Relaxed structures: Sc3SiSe2

The Si and Se atoms of Sc3SiSe2 were arranged in different patterns on the sites that they share. All patterns used one cell of 12 atoms with 6 of these sites, and the atoms and the lattice relaxed.

Sc3SiSe2 (C2/c), relaxed in r2SCAN (VASP):
{"group": "C2/c", "cell": {"a": 6.753, "b": 11.601, "c": 6.694, "beta": 109.72}, "sites": [["Sc", "4d", 0.25, 0.25, 0.5], ["Sc", "8f", 0.2328, 0.0777, 0.9993], ["Se", "4e", 0, 0.2538, 0.75], ["Se", "4e", 0, 0.4174, 0.25], ["Si", "4e", 0, 0.0868, 0.25]]}

Sc3SiSe2 (C2/c), relaxed in PBEsol (VASP):
{"group": "C2/c", "cell": {"a": 6.661, "b": 11.457, "c": 6.603, "beta": 109.64}, "sites": [["Sc", "4d", 0.25, 0.25, 0.5], ["Sc", "8f", 0.236, 0.0788, 0.9989], ["Se", "4e", 0, 0.2537, 0.75], ["Se", "4e", 0, 0.4175, 0.25], ["Si", "4e", 0, 0.0864, 0.25]]}

Sc3SiSe2 (C2/m), Immm order, relaxed in r2SCAN (VASP):
{"group": "C2/m", "cell": {"a": 6.683, "b": 11.713, "c": 3.865, "beta": 125.32}, "sites": [["Sc", "2d", 0, 0.5, 0.5], ["Sc", "4h", 0, 0.1559, 0.5], ["Se", "4g", 0, 0.3306, 0], ["Si", "2a", 0, 0, 0]]}

Sc3SiSe2 (C2/m), Immm order, relaxed in PBEsol (VASP):
{"group": "C2/m", "cell": {"a": 6.6, "b": 11.548, "c": 3.814, "beta": 125.26}, "sites": [["Sc", "2d", 0, 0.5, 0.5], ["Sc", "4h", 0, 0.1583, 0.5], ["Se", "4g", 0, 0.331, 0], ["Si", "2a", 0, 0, 0]]}

Sc3SiSe2 (C2/m), C2/m order, relaxed in PBEsol (VASP):
{"group": "C2/m", "cell": {"a": 6.619, "b": 11.45, "c": 6.654, "beta": 109.35}, "sites": [["Sc", "4i", 0.2368, 0.5, 0.2382], ["Sc", "8j", 0.2491, 0.329, 0.761], ["Se", "2a", 0, 0, 0], ["Se", "2d", 0, 0.5, 0.5], ["Se", "4h", 0, 0.164, 0.5], ["Si", "4g", 0, 0.3328, 0]]}
